Relaxed structures: Cr3Ir

In Cr3Ir, every Ir atom was replaced by Ru or Os. Each began in the structure of Cr3Ir, and the atoms and the lattice relaxed within its symmetry.

Cr3Ir (Pm-3n), relaxed in GAM (VASP):
{"group": "Pm-3n", "cell": {"a": 4.622}, "sites": [["Cr", "6c", 0, 0.5, 0.25], ["Ir", "2a", 0, 0, 0]]}

Cr3Ir (Pm-3n), relaxed in SCAN (VASP):
{"group": "Pm-3n", "cell": {"a": 4.57}, "sites": [["Cr", "6c", 0, 0.5, 0.25], ["Ir", "2a", 0, 0, 0]]}

Cr3Ru (Pm-3n), relaxed in r2SCAN (VASP):
{"group": "Pm-3n", "cell": {"a": 4.586}, "sites": [["Cr", "6c", 0, 0.5, 0.25], ["Ru", "2a", 0, 0, 0]]}

Cr3Ru (Pm-3n), relaxed in GAM (VASP):
{"group": "Pm-3n", "cell": {"a": 4.608}, "sites": [["Cr", "6c", 0, 0.5, 0.25], ["Ru", "2a", 0, 0, 0]]}

Cr3Ru (Pm-3n), relaxed in SCAN (VASP):
{"group": "Pm-3n", "cell": {"a": 4.55}, "sites": [["Cr", "6c", 0, 0.5, 0.25], ["Ru", "2a", 0, 0, 0]]}

Cr3Os (Pm-3n), relaxed in r2SCAN (VASP):
{"group": "Pm-3n", "cell": {"a": 4.603}, "sites": [["Cr", "6c", 0, 0.5, 0.25], ["Os", "2a", 0, 0, 0]]}

Cr3Os (Pm-3n), relaxed in PBEsol (GPAW):
{"group": "Pm-3n", "cell": {"a": 4.593}, "sites": [["Cr", "6c", 0, 0.5, 0.25], ["Os", "2a", 0, 0, 0]]}

Cr3Os (Pm-3n), relaxed in GAM (VASP):
{"group": "Pm-3n", "cell": {"a": 4.612}, "sites": [["Cr", "6c", 0, 0.5, 0.25], ["Os", "2a", 0, 0, 0]]}

Cr3Os (Pm-3n), relaxed in SCAN (VASP):
{"group": "Pm-3n", "cell": {"a": 4.575}, "sites": [["Cr", "6c", 0, 0.5, 0.25], ["Os", "2a", 0, 0, 0]]}
